Relaxed structures: Ti2Nb4Mo8AlAg

A uniaxial stress strained Ti2Nb4Mo8AlAg along [100]. Positive strain is tensile. Indices refer to the conventional cell of the ordered crystal (C2/m). The atoms and the rest of the lattice relaxed, so that the only stress is the imposed one.

Ti2Nb4Mo8AlAg (C2/m), -1.6% uniaxial strain along [100], relaxed in r2SCAN:
{"group": "C2/m", "cell": {"a": 14.703, "b": 4.527, "c": 7.855, "beta": 99.46}, "sites": [["Ag", "2a", 0, 0, 0], ["Al", "2d", 0, 0.5, 0.5], ["Mo", "4i", 0.0665, 0, 0.6867], ["Mo", "4i", 0.068, 0.5, 0.1921], ["Mo", "4i", 0.1867, 0.5, 0.5625], ["Mo", "4i", 0.1896, 0, 0.0652], ["Nb", "4i", 0.1216, 0.5, 0.8726], ["Nb", "4i", 0.1219, 0, 0.3771], ["Ti", "4i", 0.2496, 0.5, 0.249]]}

Ti2Nb4Mo8AlAg (C2/m), -1.6% uniaxial strain along [100], relaxed in PBEsol:
{"group": "C2/m", "cell": {"a": 14.586, "b": 4.493, "c": 7.799, "beta": 99.49}, "sites": [["Ag", "2a", 0, 0, 0], ["Al", "2d", 0, 0.5, 0.5], ["Mo", "4i", 0.0667, 0, 0.6868], ["Mo", "4i", 0.0681, 0.5, 0.1922], ["Mo", "4i", 0.1872, 0.5, 0.5625], ["Mo", "4i", 0.1902, 0, 0.0654], ["Nb", "4i", 0.1214, 0.5, 0.8732], ["Nb", "4i", 0.122, 0, 0.3766], ["Ti", "4i", 0.2499, 0.5, 0.2489]]}

Ti2Nb4Mo8AlAg (C2/m), -1.6% uniaxial strain along [100], relaxed in HSE06:
{"group": "C2/m", "cell": {"a": 14.654, "b": 4.508, "c": 7.823, "beta": 99.44}, "sites": [["Ag", "2a", 0, 0, 0], ["Al", "2d", 0, 0.5, 0.5], ["Mo", "4i", 0.067, 0, 0.6871], ["Mo", "4i", 0.0688, 0.5, 0.1918], ["Mo", "4i", 0.186, 0.5, 0.5624], ["Mo", "4i", 0.1887, 0, 0.0653], ["Nb", "4i", 0.1217, 0.5, 0.8719], ["Nb", "4i", 0.1219, 0, 0.3779], ["Ti", "4i", 0.2494, 0.5, 0.2489]]}

Ti2Nb4Mo8AlAg (C2/m), -0.8% uniaxial strain along [100], relaxed in r2SCAN:
{"group": "C2/m", "cell": {"a": 14.823, "b": 4.517, "c": 7.835, "beta": 99.68}, "sites": [["Ag", "2a", 0, 0, 0], ["Al", "2d", 0, 0.5, 0.5], ["Mo", "4i", 0.0664, 0, 0.6866], ["Mo", "4i", 0.0681, 0.5, 0.192], ["Mo", "4i", 0.1867, 0.5, 0.5622], ["Mo", "4i", 0.1893, 0, 0.0649], ["Nb", "4i", 0.1215, 0.5, 0.8722], ["Nb", "4i", 0.1218, 0, 0.3769], ["Ti", "4i", 0.2496, 0.5, 0.2489]]}

Ti2Nb4Mo8AlAg (C2/m), -0.8% uniaxial strain along [100], relaxed in PBEsol:
{"group": "C2/m", "cell": {"a": 14.705, "b": 4.483, "c": 7.78, "beta": 99.69}, "sites": [["Ag", "2a", 0, 0, 0], ["Al", "2d", 0, 0.5, 0.5], ["Mo", "4i", 0.0666, 0, 0.6867], ["Mo", "4i", 0.0682, 0.5, 0.192], ["Mo", "4i", 0.1872, 0.5, 0.5622], ["Mo", "4i", 0.1898, 0, 0.0651], ["Nb", "4i", 0.1213, 0.5, 0.8729], ["Nb", "4i", 0.122, 0, 0.3765], ["Ti", "4i", 0.2498, 0.5, 0.2488]]}

Ti2Nb4Mo8AlAg (C2/m), -0.8% uniaxial strain along [100], relaxed in HSE06:
{"group": "C2/m", "cell": {"a": 14.773, "b": 4.498, "c": 7.804, "beta": 99.68}, "sites": [["Ag", "2a", 0, 0, 0], ["Al", "2d", 0, 0.5, 0.5], ["Mo", "4i", 0.0668, 0, 0.6871], ["Mo", "4i", 0.0689, 0.5, 0.1918], ["Mo", "4i", 0.186, 0.5, 0.5621], ["Mo", "4i", 0.1885, 0, 0.065], ["Nb", "4i", 0.1216, 0.5, 0.8714], ["Nb", "4i", 0.1218, 0, 0.3777], ["Ti", "4i", 0.2493, 0.5, 0.2488]]}

Ti2Nb4Mo8AlAg (C2/m), +0.8% uniaxial strain along [100], relaxed in r2SCAN:
{"group": "C2/m", "cell": {"a": 15.062, "b": 4.498, "c": 7.796, "beta": 100.04}, "sites": [["Ag", "2a", 0, 0, 0], ["Al", "2d", 0, 0.5, 0.5], ["Mo", "4i", 0.0661, 0, 0.6866], ["Mo", "4i", 0.0682, 0.5, 0.1918], ["Mo", "4i", 0.1868, 0.5, 0.5617], ["Mo", "4i", 0.1888, 0, 0.0644], ["Nb", "4i", 0.1214, 0.5, 0.8715], ["Nb", "4i", 0.1218, 0, 0.3766], ["Ti", "4i", 0.2494, 0.5, 0.2487]]}

Ti2Nb4Mo8AlAg (C2/m), +0.8% uniaxial strain along [100], relaxed in PBEsol:
{"group": "C2/m", "cell": {"a": 14.942, "b": 4.463, "c": 7.743, "beta": 100.02}, "sites": [["Ag", "2a", 0, 0, 0], ["Al", "2d", 0, 0.5, 0.5], ["Mo", "4i", 0.0662, 0, 0.6867], ["Mo", "4i", 0.0683, 0.5, 0.1918], ["Mo", "4i", 0.1872, 0.5, 0.5619], ["Mo", "4i", 0.1893, 0, 0.0645], ["Nb", "4i", 0.1213, 0.5, 0.8722], ["Nb", "4i", 0.122, 0, 0.3763], ["Ti", "4i", 0.2496, 0.5, 0.2487]]}

Ti2Nb4Mo8AlAg (C2/m), +0.8% uniaxial strain along [100], relaxed in HSE06:
{"group": "C2/m", "cell": {"a": 15.012, "b": 4.478, "c": 7.766, "beta": 100.03}, "sites": [["Ag", "2a", 0, 0, 0], ["Al", "2d", 0, 0.5, 0.5], ["Mo", "4i", 0.0665, 0, 0.687], ["Mo", "4i", 0.069, 0.5, 0.1918], ["Mo", "4i", 0.1862, 0.5, 0.5615], ["Mo", "4i", 0.188, 0, 0.0644], ["Nb", "4i", 0.1214, 0.5, 0.8706], ["Nb", "4i", 0.1217, 0, 0.3774], ["Ti", "4i", 0.2491, 0.5, 0.2486]]}

Ti2Nb4Mo8AlAg (C2/m), +1.6% uniaxial strain along [100], relaxed in r2SCAN:
{"group": "C2/m", "cell": {"a": 15.181, "b": 4.489, "c": 7.778, "beta": 100.18}, "sites": [["Ag", "2a", 0, 0, 0], ["Al", "2d", 0, 0.5, 0.5], ["Mo", "4i", 0.0659, 0, 0.6865], ["Mo", "4i", 0.0682, 0.5, 0.1917], ["Mo", "4i", 0.1869, 0.5, 0.5615], ["Mo", "4i", 0.1886, 0, 0.0642], ["Nb", "4i", 0.1214, 0.5, 0.8711], ["Nb", "4i", 0.1219, 0, 0.3765], ["Ti", "4i", 0.2494, 0.5, 0.2487]]}

Ti2Nb4Mo8AlAg (C2/m), +1.6% uniaxial strain along [100], relaxed in PBEsol:
{"group": "C2/m", "cell": {"a": 15.061, "b": 4.456, "c": 7.723, "beta": 100.19}, "sites": [["Ag", "2a", 0, 0, 0], ["Al", "2d", 0, 0.5, 0.5], ["Mo", "4i", 0.0661, 0, 0.6866], ["Mo", "4i", 0.0682, 0.5, 0.1916], ["Mo", "4i", 0.1873, 0.5, 0.5617], ["Mo", "4i", 0.1891, 0, 0.0643], ["Nb", "4i", 0.1213, 0.5, 0.8719], ["Nb", "4i", 0.1221, 0, 0.3761], ["Ti", "4i", 0.2496, 0.5, 0.2486]]}

Ti2Nb4Mo8AlAg (C2/m), +1.6% uniaxial strain along [100], relaxed in HSE06:
{"group": "C2/m", "cell": {"a": 15.131, "b": 4.47, "c": 7.745, "beta": 100.2}, "sites": [["Ag", "2a", 0, 0, 0], ["Al", "2d", 0, 0.5, 0.5], ["Mo", "4i", 0.0663, 0, 0.6869], ["Mo", "4i", 0.069, 0.5, 0.1918], ["Mo", "4i", 0.1863, 0.5, 0.5612], ["Mo", "4i", 0.1879, 0, 0.0642], ["Nb", "4i", 0.1214, 0.5, 0.8702], ["Nb", "4i", 0.1218, 0, 0.3773], ["Ti", "4i", 0.249, 0.5, 0.2485]]}

Ti2Nb4Mo8AlAg (C2/m), +1.6% uniaxial strain along [100], other dimensions held, relaxed in r2SCAN:
{"group": "C2/m", "cell": {"a": 15.181, "b": 4.508, "c": 7.817, "beta": 100.05}, "sites": [["Ag", "2a", 0, 0, 0], ["Al", "2d", 0, 0.5, 0.5], ["Mo", "4i", 0.0661, 0, 0.6867], ["Mo", "4i", 0.0684, 0.5, 0.1918], ["Mo", "4i", 0.1868, 0.5, 0.5617], ["Mo", "4i", 0.1885, 0, 0.0643], ["Nb", "4i", 0.1214, 0.5, 0.8712], ["Nb", "4i", 0.1218, 0, 0.3768], ["Ti", "4i", 0.2493, 0.5, 0.2487]]}

Ti2Nb4Mo8AlAg (C2/m), +1.6% uniaxial strain along [100], other dimensions held, relaxed in PBEsol:
{"group": "C2/m", "cell": {"a": 15.061, "b": 4.473, "c": 7.765, "beta": 100.03}, "sites": [["Ag", "2a", 0, 0, 0], ["Al", "2d", 0, 0.5, 0.5], ["Mo", "4i", 0.0663, 0, 0.6868], ["Mo", "4i", 0.0684, 0.5, 0.1917], ["Mo", "4i", 0.1872, 0.5, 0.5619], ["Mo", "4i", 0.1891, 0, 0.0645], ["Nb", "4i", 0.1214, 0.5, 0.8721], ["Nb", "4i", 0.122, 0, 0.3764], ["Ti", "4i", 0.2495, 0.5, 0.2487]]}

Ti2Nb4Mo8AlAg (C2/m), +1.6% uniaxial strain along [100], other dimensions held, relaxed in HSE06:
{"group": "C2/m", "cell": {"a": 15.131, "b": 4.489, "c": 7.79, "beta": 100.02}, "sites": [["Ag", "2a", 0, 0, 0], ["Al", "2d", 0, 0.5, 0.5], ["Mo", "4i", 0.0666, 0, 0.6871], ["Mo", "4i", 0.0693, 0.5, 0.1919], ["Mo", "4i", 0.1861, 0.5, 0.5614], ["Mo", "4i", 0.1878, 0, 0.0644], ["Nb", "4i", 0.1215, 0.5, 0.8703], ["Nb", "4i", 0.1217, 0, 0.3777], ["Ti", "4i", 0.249, 0.5, 0.2486]]}
